Relaxed structures: ZnIn2S4

Sheets with different numbers of (0001) layers were taken from layered ZnIn2S4, stacked as in the bulk. Each sheet stands free in vacuum, and its atoms and in-plane lattice relaxed.

ZnIn2S4 (R3m), relaxed in rVV10:
{"group": "R3m", "cell": {"a": 3.938, "c": 74.367}, "sites": [["In", "3a", 0, 0, 0.2699], ["In", "3a", 0, 0, 0.4364], ["In", "3a", 0, 0, 0.549], ["In", "3a", 0, 0, 0.7155], ["S", "3a", 0, 0, 0.0317], ["S", "3a", 0, 0, 0.2365], ["S", "3a", 0, 0, 0.323], ["S", "3a", 0, 0, 0.4031], ["S", "3a", 0, 0, 0.4895], ["S", "3a", 0, 0, 0.7844], ["S", "3a", 0, 0, 0.8651], ["S", "3a", 0, 0, 0.9511], ["Zn", "3a", 0, 0, 0.83], ["Zn", "3a", 0, 0, 0.9968]]}

A sheet of ZnIn2S4 (R3m), 1 layer, relaxed in r2SCAN+D3(BJ):
7
Lattice="3.8705 0 0 -1.9353 3.352 0 0 0 22.5229" pbc="T T F"
S 0 2.235 6.606
Zn 0 0 6.884
S 0 0 9.686
In 1.935 1.117 10.891
S 0 2.235 12.499
In 0 2.235 14.891
S 1.935 1.117 16.025

A sheet of ZnIn2S4 (R3m), 1 layer, relaxed in rVV10:
7
Lattice="3.9311 0 0 -1.9656 3.4045 0 0 0 22.5229" pbc="T T F"
S 0 2.27 6.515
Zn 0 0 6.876
S 0 0 9.643
In 1.966 1.135 10.89
S 0 2.27 12.509
In 0 2.27 14.948
S 1.966 1.135 16.101

A sheet of ZnIn2S4 (R3m), 2 layers, relaxed in r2SCAN+D3(BJ):
14
Lattice="3.8703 0 0 -1.9352 3.3518 0 0 0 34.9246" pbc="T T F"
S 0 2.235 6.567
Zn 0 0 6.945
S 0 0 9.646
In 1.935 1.117 10.871
S 0 2.235 12.447
In 0 2.235 14.857
S 1.935 1.117 15.951
S 0 2.235 19.009
Zn 1.935 1.117 19.378
S 1.935 1.117 22.1
In 0 2.235 23.319
S 0 0 24.902
In 0 0 27.312
S 1.935 1.117 28.436

A sheet of ZnIn2S4 (R3m), 2 layers, relaxed in rVV10:
14
Lattice="3.9333 0 0 -1.9666 3.4063 0 0 0 34.9246" pbc="T T F"
S 0 2.271 6.425
Zn 0 0 6.857
S 0 0 9.558
In 1.967 1.135 10.82
S 0 2.271 12.41
In 0 2.271 14.865
S 1.967 1.135 15.982
S 0 2.271 18.97
Zn 1.967 1.135 19.395
S 1.967 1.135 22.119
In 0 2.271 23.373
S 0 0 24.971
In 0 0 27.426
S 1.967 1.135 28.571
